Relaxed structures: CdHgZnTe3

Films of CdHgZnTe3 with (010) faces were cut to different thicknesses. Each has the bulk's composition, and bare surfaces. Indices refer to the conventional cell of the ordered crystal (Imm2). On the tetragonal axes of the simpler crystal in which Cd and Hg aren't told apart, (010) is of the type {100}. The in-plane lattice was held at the bulk's, and all atoms relaxed.

The (010) surface of CdHgZnTe3 (Imm2), 4.6 Å film, relaxed in PBE (VASP):
12
Lattice="19.496 0 0 0 4.5787 0 0 0 15.2921" pbc="T T F"
Te 4.461 0 6.238
Te 11.332 0 6.27
Te 17.64 0 6.263
Zn 3.462 2.289 7.228
Cd 10.068 2.289 7.293
Hg 16.4 2.289 7.339
Cd 0.32 0 7.999
Hg 6.652 0 7.954
Zn 13.21 0 8.064
Te 1.584 2.289 9.022
Te 7.892 2.289 9.029
Te 14.209 2.289 9.054

The (010) surface of CdHgZnTe3 (Imm2), 6.9 Å film, relaxed in PBE (VASP):
18
Lattice="19.496 0 0 0 4.5787 0 0 0 17.5842" pbc="T T F"
Te 4.658 0 6.285
Te 17.918 0 6.273
Te 11.536 0 6.405
Zn 3.491 2.289 6.989
Cd 10.058 2.289 7.015
Hg 16.478 2.289 6.993
Hg 6.048 0 8.792
Zn 12.755 0 8.792
Cd 19.279 0 8.792
Te 1.567 2.289 8.792
Te 7.866 2.289 8.792
Te 14.295 2.289 8.792
Zn 3.491 2.289 10.595
Cd 10.058 2.289 10.57
Hg 16.478 2.289 10.591
Te 11.536 0 11.179
Te 4.658 0 11.299
Te 17.918 0 11.312

The (010) surface of CdHgZnTe3 (Imm2), 9.2 Å film, relaxed in PBE (VASP):
24
Lattice="19.496 0 0 0 4.5787 0 0 0 19.8763" pbc="T T F"
Te 17.944 0 6.234
Te 4.538 0 6.284
Te 11.554 0 6.294
Cd 10.157 2.289 7.087
Hg 16.559 2.289 7.085
Zn 3.475 2.289 7.163
Hg 6.23 0 8.552
Zn 12.903 0 8.567
Cd 19.403 0 8.656
Te 7.966 2.289 8.833
Te 14.372 2.289 8.838
Te 1.623 2.289 9.022
Te 11.371 0 10.854
Te 4.624 0 11.039
Te 17.714 0 11.043
Cd 9.655 2.289 11.22
Zn 3.155 2.289 11.309
Hg 15.978 2.289 11.324
Zn 13.223 0 12.713
Cd 0.409 0 12.79
Hg 6.811 0 12.791
Te 1.806 2.289 13.582
Te 8.196 2.289 13.642
Te 14.286 2.289 13.592
